Trigonal ZrMoTe4 from first principles

This crystal was derived from ZrPdTe4 (P-3m1; itself made from PdTe2 by substitution) by replacing Pd by Mo.

Method
The geometry is from rev-vdW-DF2 (VASP, 450 eV cutoff) under symmetry constraints. Values from LDA (Quantum ESPRESSO) follow a separate relaxation.

Computing times, on virtual CPUs of a shared server
Method | k-points | One run
rev-vdW-DF2 (VASP) | 10×10×3 | not given
LDA (Quantum ESPRESSO) | 10×10×3 | 2 min on 2 CPUs
One run is the wall time to compute the 6-atom cell from scratch, at fixed geometry with those k-points, plus any analysis of its bands, orbitals and charges, which differs between methods.

A machine-learned potential finds that this structure, once disturbed, distorts and gains at least 85 meV per atom. The plasma energy is the unscreened one, from the bands' slopes on the Fermi surface, which was sampled on a fine grid of its own, and not on the k-mesh. It is not the plasmon's energy, which is shifted by transitions between bands. Among metals that have been measured, Drude fits to optical data mostly come within 10% of such values for simple and noble metals. They are up to about 40% lower for transition metals and their compounds, and lower still for strongly correlated ones. The mean over directions is a root mean square, and can be far from the value in any one direction: here the values in the basal plane and along c differ by a factor of up to 5.1. In so anisotropic a metal, the value for the direction that conducts least is rough, and can be off twofold or more. The product ρλ of resistivity and mean free path follows from the Fermi surface alone, which was sampled on a fine grid of its own, and not on the k-mesh. It assumes one mean free path λ for all electrons, and gives neither ρ nor λ by itself. The smaller it is, the less resistivity a thin film's or wire's surfaces add. As a guide to real films it is rough: among metals that have been measured, fits to resistivity against thickness match it for some, and are larger for most, at times tenfold. The mean over directions is a harmonic one, and can be far from the value in any one direction: here the values in the basal plane and along c differ more than tenfold.

Structure
{"space_group": "P-3m1 (No. 164)", "abc_angstrom": [3.738, 3.738, 13.315], "angles": [90, 90, 120], "sites": [["Zr", "1a", 0, 0, 0], ["Mo", "1b", 0, 0, 0.5], ["Te", "2d", 0.3333, 0.6667, 0.143], ["Te", "2d", 0.6667, 0.3333, 0.3698]]}

Properties
Method | Formation energy (eV/atom) | Volume per atom (Å³) | Drude plasma energy (mean over directions), in eV | Resistivity times mean free path, ρλ (mean over directions), in 10⁻¹⁶ Ω m²
rev-vdW-DF2 | −0.446 | 26.85 | 2.73 | 34.5
LDA | n/a | 25.20 | n/a | n/a

It has no band gap in rev-vdW-DF2, and the states at the Fermi level are mainly Mo d and Te p.